Relaxed structures: Pb2Cd3SnS6

In Pb2Cd3SnS6, every Cd atom was replaced by Mg, Zn or Hg. Each began in the structure of Pb2Cd3SnS6, and the atoms and the lattice relaxed within its symmetry.

Pb2Cd3SnS6 (P3m1), relaxed in PBEsol (VASP):
{"group": "P3m1", "cell": {"a": 3.975, "c": 19.505}, "sites": [["Cd", "1a", 0, 0, 0.8187], ["Cd", "1b", "1/3", "2/3", 0.5115], ["Cd", "1c", "2/3", "1/3", 0.6649], ["Pb", "1b", "1/3", "2/3", 0.9862], ["Pb", "1c", "2/3", "1/3", 0.1699], ["S", "1a", 0, 0, 0.0784], ["S", "1a", 0, 0, 0.5873], ["S", "1b", "1/3", "2/3", 0.2627], ["S", "1b", "1/3", "2/3", 0.7423], ["S", "1c", "2/3", "1/3", 0.4348], ["S", "1c", "2/3", "1/3", 0.8942], ["Sn", "1a", 0, 0, 0.3489]]}

Pb2Cd3SnS6 (P3m1), relaxed in LDA (GPAW):
{"group": "P3m1", "cell": {"a": 3.926, "c": 19.282}, "sites": [["Cd", "1a", 0, 0, 0.8181], ["Cd", "1b", "1/3", "2/3", 0.5122], ["Cd", "1c", "2/3", "1/3", 0.6649], ["Pb", "1b", "1/3", "2/3", 0.9856], ["Pb", "1c", "2/3", "1/3", 0.1699], ["S", "1a", 0, 0, 0.0781], ["S", "1a", 0, 0, 0.5876], ["S", "1b", "1/3", "2/3", 0.2632], ["S", "1b", "1/3", "2/3", 0.742], ["S", "1c", "2/3", "1/3", 0.4358], ["S", "1c", "2/3", "1/3", 0.8931], ["Sn", "1a", 0, 0, 0.3496]]}

Pb2Cd3SnS6 (P3m1), relaxed in r2SCAN (GPAW):
{"group": "P3m1", "cell": {"a": 4.009, "c": 19.735}, "sites": [["Cd", "1a", 0, 0, 0.8187], ["Cd", "1b", "1/3", "2/3", 0.5117], ["Cd", "1c", "2/3", "1/3", 0.6651], ["Pb", "1b", "1/3", "2/3", 0.9863], ["Pb", "1c", "2/3", "1/3", 0.1699], ["S", "1a", 0, 0, 0.0783], ["S", "1a", 0, 0, 0.5876], ["S", "1b", "1/3", "2/3", 0.2625], ["S", "1b", "1/3", "2/3", 0.7421], ["S", "1c", "2/3", "1/3", 0.4351], ["S", "1c", "2/3", "1/3", 0.894], ["Sn", "1a", 0, 0, 0.3488]]}

Pb2Cd3SnS6 (P3m1), relaxed in TM (VASP):
{"group": "P3m1", "cell": {"a": 3.989, "c": 19.649}, "sites": [["Cd", "1a", 0, 0, 0.8179], ["Cd", "1b", "1/3", "2/3", 0.5119], ["Cd", "1c", "2/3", "1/3", 0.6648], ["Pb", "1b", "1/3", "2/3", 0.9857], ["Pb", "1c", "2/3", "1/3", 0.1703], ["S", "1a", 0, 0, 0.0782], ["S", "1a", 0, 0, 0.5878], ["S", "1b", "1/3", "2/3", 0.2635], ["S", "1b", "1/3", "2/3", 0.7417], ["S", "1c", "2/3", "1/3", 0.4357], ["S", "1c", "2/3", "1/3", 0.8931], ["Sn", "1a", 0, 0, 0.3494]]}

Pb2Cd3SnS6 (P3m1), relaxed in M06-SX (VASP):
{"group": "P3m1", "cell": {"a": 4.014, "c": 19.84}, "sites": [["Cd", "1a", 0, 0, 0.8172], ["Cd", "1b", "1/3", "2/3", 0.513], ["Cd", "1c", "2/3", "1/3", 0.665], ["Pb", "1b", "1/3", "2/3", 0.9847], ["Pb", "1c", "2/3", "1/3", 0.17], ["S", "1a", 0, 0, 0.0772], ["S", "1a", 0, 0, 0.5887], ["S", "1b", "1/3", "2/3", 0.2635], ["S", "1b", "1/3", "2/3", 0.741], ["S", "1c", "2/3", "1/3", 0.4379], ["S", "1c", "2/3", "1/3", 0.8914], ["Sn", "1a", 0, 0, 0.3506]]}

Pb2Cd3SnS6 (P3m1), relaxed in HSE06 (VASP):
{"group": "P3m1", "cell": {"a": 4.014, "c": 19.741}, "sites": [["Cd", "1a", 0, 0, 0.8194], ["Cd", "1b", "1/3", "2/3", 0.5111], ["Cd", "1c", "2/3", "1/3", 0.6651], ["Pb", "1b", "1/3", "2/3", 0.9868], ["Pb", "1c", "2/3", "1/3", 0.1698], ["S", "1a", 0, 0, 0.0782], ["S", "1a", 0, 0, 0.5876], ["S", "1b", "1/3", "2/3", 0.262], ["S", "1b", "1/3", "2/3", 0.7422], ["S", "1c", "2/3", "1/3", 0.4347], ["S", "1c", "2/3", "1/3", 0.8946], ["Sn", "1a", 0, 0, 0.3485]]}

Pb2Cd3SnS6 (P3m1), relaxed in optB88-vdW (SIESTA):
{"group": "P3m1", "cell": {"a": 4.064, "c": 19.887}, "sites": [["Cd", "1a", 0, 0, 0.8181], ["Cd", "1b", "1/3", "2/3", 0.5126], ["Cd", "1c", "2/3", "1/3", 0.6653], ["Pb", "1b", "1/3", "2/3", 0.9855], ["Pb", "1c", "2/3", "1/3", 0.1694], ["S", "1a", 0, 0, 0.0776], ["S", "1a", 0, 0, 0.5882], ["S", "1b", "1/3", "2/3", 0.2621], ["S", "1b", "1/3", "2/3", 0.7421], ["S", "1c", "2/3", "1/3", 0.4367], ["S", "1c", "2/3", "1/3", 0.893], ["Sn", "1a", 0, 0, 0.3493]]}

Pb2Mg3SnS6 (P3m1), relaxed in r2SCAN (GPAW):
{"group": "P3m1", "cell": {"a": 3.904, "c": 19.714}, "sites": [["Mg", "1a", 0, 0, 0.8135], ["Mg", "1b", "1/3", "2/3", 0.5173], ["Mg", "1c", "2/3", "1/3", 0.6653], ["Pb", "1b", "1/3", "2/3", 0.9813], ["Pb", "1c", "2/3", "1/3", 0.1695], ["S", "1a", 0, 0, 0.0753], ["S", "1a", 0, 0, 0.5912], ["S", "1b", "1/3", "2/3", 0.2646], ["S", "1b", "1/3", "2/3", 0.739], ["S", "1c", "2/3", "1/3", 0.4454], ["S", "1c", "2/3", "1/3", 0.8843], ["Sn", "1a", 0, 0, 0.3532]]}

Pb2Mg3SnS6 (P3m1), relaxed in TM (VASP):
{"group": "P3m1", "cell": {"a": 3.865, "c": 19.722}, "sites": [["Mg", "1a", 0, 0, 0.8124], ["Mg", "1b", "1/3", "2/3", 0.5182], ["Mg", "1c", "2/3", "1/3", 0.6653], ["Pb", "1b", "1/3", "2/3", 0.9801], ["Pb", "1c", "2/3", "1/3", 0.1696], ["S", "1a", 0, 0, 0.0749], ["S", "1a", 0, 0, 0.5918], ["S", "1b", "1/3", "2/3", 0.2656], ["S", "1b", "1/3", "2/3", 0.7385], ["S", "1c", "2/3", "1/3", 0.4471], ["S", "1c", "2/3", "1/3", 0.8824], ["Sn", "1a", 0, 0, 0.3541]]}

Pb2Mg3SnS6 (P3m1), relaxed in HSE06 (VASP):
{"group": "P3m1", "cell": {"a": 3.897, "c": 19.667}, "sites": [["Mg", "1a", 0, 0, 0.813], ["Mg", "1b", "1/3", "2/3", 0.5179], ["Mg", "1c", "2/3", "1/3", 0.6654], ["Pb", "1b", "1/3", "2/3", 0.9807], ["Pb", "1c", "2/3", "1/3", 0.1694], ["S", "1a", 0, 0, 0.0749], ["S", "1a", 0, 0, 0.5915], ["S", "1b", "1/3", "2/3", 0.2647], ["S", "1b", "1/3", "2/3", 0.7388], ["S", "1c", "2/3", "1/3", 0.4462], ["S", "1c", "2/3", "1/3", 0.8836], ["Sn", "1a", 0, 0, 0.3538]]}

Pb2Mg3SnS6 (P3m1), relaxed in optB88-vdW (SIESTA):
{"group": "P3m1", "cell": {"a": 3.954, "c": 19.881}, "sites": [["Mg", "1a", 0, 0, 0.8129], ["Mg", "1b", "1/3", "2/3", 0.5183], ["Mg", "1c", "2/3", "1/3", 0.6655], ["Pb", "1b", "1/3", "2/3", 0.9804], ["Pb", "1c", "2/3", "1/3", 0.1691], ["S", "1a", 0, 0, 0.0747], ["S", "1a", 0, 0, 0.5919], ["S", "1b", "1/3", "2/3", 0.2643], ["S", "1b", "1/3", "2/3", 0.7389], ["S", "1c", "2/3", "1/3", 0.4475], ["S", "1c", "2/3", "1/3", 0.8828], ["Sn", "1a", 0, 0, 0.3538]]}

Pb2Zn3SnS6 (P3m1), unstable to distortion according to a learned potential, relaxed in r2SCAN (GPAW) (doubtful: it relaxed to a cell whose proportions differ from the given one's by over 8%):
{"group": "P3m1", "cell": {"a": 3.858, "c": 23.254}, "sites": [["Pb", "1b", "1/3", "2/3", 0.9903], ["Pb", "1c", "2/3", "1/3", 0.182], ["S", "1a", 0, 0, 0.0548], ["S", "1a", 0, 0, 0.5698], ["S", "1b", "1/3", "2/3", 0.2464], ["S", "1b", "1/3", "2/3", 0.7126], ["S", "1c", "2/3", "1/3", 0.4325], ["S", "1c", "2/3", "1/3", 0.8554], ["Sn", "1a", 0, 0, 0.3712], ["Zn", "1a", 0, 0, 0.8376], ["Zn", "1b", "1/3", "2/3", 0.5523], ["Zn", "1c", "2/3", "1/3", 0.6953]]}

Pb2Hg3SnS6 (P3m1), unstable to distortion according to a learned potential, relaxed in LDA (GPAW):
{"group": "P3m1", "cell": {"a": 3.97, "c": 19.194}, "sites": [["Hg", "1a", 0, 0, 0.8185], ["Hg", "1b", "1/3", "2/3", 0.5107], ["Hg", "1c", "2/3", "1/3", 0.6642], ["Pb", "1b", "1/3", "2/3", 0.9867], ["Pb", "1c", "2/3", "1/3", 0.1699], ["S", "1a", 0, 0, 0.0806], ["S", "1a", 0, 0, 0.5852], ["S", "1b", "1/3", "2/3", 0.2633], ["S", "1b", "1/3", "2/3", 0.7443], ["S", "1c", "2/3", "1/3", 0.4289], ["S", "1c", "2/3", "1/3", 0.8995], ["Sn", "1a", 0, 0, 0.3483]]}

Pb2Hg3SnS6 (P3m1), unstable to distortion according to a learned potential, relaxed in r2SCAN (GPAW):
{"group": "P3m1", "cell": {"a": 4.057, "c": 19.653}, "sites": [["Hg", "1a", 0, 0, 0.8186], ["Hg", "1b", "1/3", "2/3", 0.5097], ["Hg", "1c", "2/3", "1/3", 0.6636], ["Pb", "1b", "1/3", "2/3", 0.9872], ["Pb", "1c", "2/3", "1/3", 0.1698], ["S", "1a", 0, 0, 0.0816], ["S", "1a", 0, 0, 0.5852], ["S", "1b", "1/3", "2/3", 0.2633], ["S", "1b", "1/3", "2/3", 0.7448], ["S", "1c", "2/3", "1/3", 0.4275], ["S", "1c", "2/3", "1/3", 0.9012], ["Sn", "1a", 0, 0, 0.3475]]}

Pb2Hg3SnS6 (P3m1), unstable to distortion according to a learned potential, relaxed in TM (VASP):
{"group": "P3m1", "cell": {"a": 4.039, "c": 19.454}, "sites": [["Hg", "1a", 0, 0, 0.8174], ["Hg", "1b", "1/3", "2/3", 0.5107], ["Hg", "1c", "2/3", "1/3", 0.6636], ["Pb", "1b", "1/3", "2/3", 0.9863], ["Pb", "1c", "2/3", "1/3", 0.1705], ["S", "1a", 0, 0, 0.081], ["S", "1a", 0, 0, 0.5853], ["S", "1b", "1/3", "2/3", 0.2646], ["S", "1b", "1/3", "2/3", 0.7438], ["S", "1c", "2/3", "1/3", 0.4287], ["S", "1c", "2/3", "1/3", 0.8991], ["Sn", "1a", 0, 0, 0.349]]}

Pb2Hg3SnS6 (P3m1), unstable to distortion according to a learned potential, relaxed in M06-SX (VASP):
{"group": "P3m1", "cell": {"a": 4.064, "c": 19.731}, "sites": [["Hg", "1a", 0, 0, 0.8152], ["Hg", "1b", "1/3", "2/3", 0.5092], ["Hg", "1c", "2/3", "1/3", 0.6618], ["Pb", "1b", "1/3", "2/3", 0.9841], ["Pb", "1c", "2/3", "1/3", 0.169], ["S", "1a", 0, 0, 0.0814], ["S", "1a", 0, 0, 0.5876], ["S", "1b", "1/3", "2/3", 0.2666], ["S", "1b", "1/3", "2/3", 0.744], ["S", "1c", "2/3", "1/3", 0.4334], ["S", "1c", "2/3", "1/3", 0.8981], ["Sn", "1a", 0, 0, 0.3495]]}

Pb2Hg3SnS6 (P3m1), unstable to distortion according to a learned potential, relaxed in HSE06 (VASP):
{"group": "P3m1", "cell": {"a": 4.041, "c": 19.679}, "sites": [["Hg", "1a", 0, 0, 0.818], ["Hg", "1b", "1/3", "2/3", 0.5098], ["Hg", "1c", "2/3", "1/3", 0.6636], ["Pb", "1b", "1/3", "2/3", 0.9863], ["Pb", "1c", "2/3", "1/3", 0.1692], ["S", "1a", 0, 0, 0.0814], ["S", "1a", 0, 0, 0.5856], ["S", "1b", "1/3", "2/3", 0.2643], ["S", "1b", "1/3", "2/3", 0.7445], ["S", "1c", "2/3", "1/3", 0.4292], ["S", "1c", "2/3", "1/3", 0.9], ["Sn", "1a", 0, 0, 0.3482]]}

Pb2Hg3SnS6 (P3m1), unstable to distortion according to a learned potential, relaxed in optB88-vdW (SIESTA):
{"group": "P3m1", "cell": {"a": 4.099, "c": 19.841}, "sites": [["Hg", "1a", 0, 0, 0.8187], ["Hg", "1b", "1/3", "2/3", 0.5116], ["Hg", "1c", "2/3", "1/3", 0.6648], ["Pb", "1b", "1/3", "2/3", 0.9865], ["Pb", "1c", "2/3", "1/3", 0.1694], ["S", "1a", 0, 0, 0.0793], ["S", "1a", 0, 0, 0.5866], ["S", "1b", "1/3", "2/3", 0.2619], ["S", "1b", "1/3", "2/3", 0.7438], ["S", "1c", "2/3", "1/3", 0.4316], ["S", "1c", "2/3", "1/3", 0.8976], ["Sn", "1a", 0, 0, 0.3483]]}

Pb2Hg3SnS6 (P3m1), held on the lattice of Pb2Cd3SnS6, relaxed in PBEsol (VASP):
{"group": "P3m1", "cell": {"a": 3.975, "c": 19.505}, "sites": [["Hg", "1a", 0, 0, 0.8184], ["Hg", "1b", "1/3", "2/3", 0.5107], ["Hg", "1c", "2/3", "1/3", 0.6641], ["Pb", "1b", "1/3", "2/3", 0.9867], ["Pb", "1c", "2/3", "1/3", 0.1699], ["S", "1a", 0, 0, 0.0809], ["S", "1a", 0, 0, 0.5851], ["S", "1b", "1/3", "2/3", 0.2635], ["S", "1b", "1/3", "2/3", 0.7444], ["S", "1c", "2/3", "1/3", 0.4284], ["S", "1c", "2/3", "1/3", 0.8998], ["Sn", "1a", 0, 0, 0.3482]]}

Pb2Hg3SnS6 (P3m1), held on the lattice of Pb2Cd3SnS6, relaxed in r2SCAN (GPAW):
{"group": "P3m1", "cell": {"a": 4.009, "c": 19.734}, "sites": [["Hg", "1a", 0, 0, 0.8189], ["Hg", "1b", "1/3", "2/3", 0.5097], ["Hg", "1c", "2/3", "1/3", 0.6639], ["Pb", "1b", "1/3", "2/3", 0.9874], ["Pb", "1c", "2/3", "1/3", 0.1698], ["S", "1a", 0, 0, 0.0814], ["S", "1a", 0, 0, 0.5852], ["S", "1b", "1/3", "2/3", 0.2632], ["S", "1b", "1/3", "2/3", 0.7447], ["S", "1c", "2/3", "1/3", 0.4274], ["S", "1c", "2/3", "1/3", 0.901], ["Sn", "1a", 0, 0, 0.3474]]}

Pb2Hg3SnS6 (P3m1), held on the lattice of Pb2Cd3SnS6, relaxed in TM (VASP):
{"group": "P3m1", "cell": {"a": 3.989, "c": 19.648}, "sites": [["Hg", "1a", 0, 0, 0.8178], ["Hg", "1b", "1/3", "2/3", 0.5106], ["Hg", "1c", "2/3", "1/3", 0.6637], ["Pb", "1b", "1/3", "2/3", 0.9865], ["Pb", "1c", "2/3", "1/3", 0.1704], ["S", "1a", 0, 0, 0.0809], ["S", "1a", 0, 0, 0.5854], ["S", "1b", "1/3", "2/3", 0.2645], ["S", "1b", "1/3", "2/3", 0.7438], ["S", "1c", "2/3", "1/3", 0.4286], ["S", "1c", "2/3", "1/3", 0.8991], ["Sn", "1a", 0, 0, 0.3487]]}

Pb2Hg3SnS6 (P3m1), held on the lattice of Pb2Cd3SnS6, relaxed in HSE06 (VASP):
{"group": "P3m1", "cell": {"a": 4.014, "c": 19.74}, "sites": [["Hg", "1a", 0, 0, 0.8181], ["Hg", "1b", "1/3", "2/3", 0.51], ["Hg", "1c", "2/3", "1/3", 0.6638], ["Pb", "1b", "1/3", "2/3", 0.9864], ["Pb", "1c", "2/3", "1/3", 0.1691], ["S", "1a", 0, 0, 0.0814], ["S", "1a", 0, 0, 0.5854], ["S", "1b", "1/3", "2/3", 0.2645], ["S", "1b", "1/3", "2/3", 0.7443], ["S", "1c", "2/3", "1/3", 0.4289], ["S", "1c", "2/3", "1/3", 0.9], ["Sn", "1a", 0, 0, 0.3481]]}

Pb2Hg3SnS6 (P3m1), held on the lattice of Pb2Cd3SnS6, relaxed in optB88-vdW (SIESTA):
{"group": "P3m1", "cell": {"a": 4.063, "c": 19.887}, "sites": [["Hg", "1a", 0, 0, 0.8189], ["Hg", "1b", "1/3", "2/3", 0.5114], ["Hg", "1c", "2/3", "1/3", 0.6648], ["Pb", "1b", "1/3", "2/3", 0.9867], ["Pb", "1c", "2/3", "1/3", 0.1695], ["S", "1a", 0, 0, 0.0793], ["S", "1a", 0, 0, 0.5865], ["S", "1b", "1/3", "2/3", 0.2619], ["S", "1b", "1/3", "2/3", 0.7437], ["S", "1c", "2/3", "1/3", 0.4314], ["S", "1c", "2/3", "1/3", 0.8977], ["Sn", "1a", 0, 0, 0.3482]]}
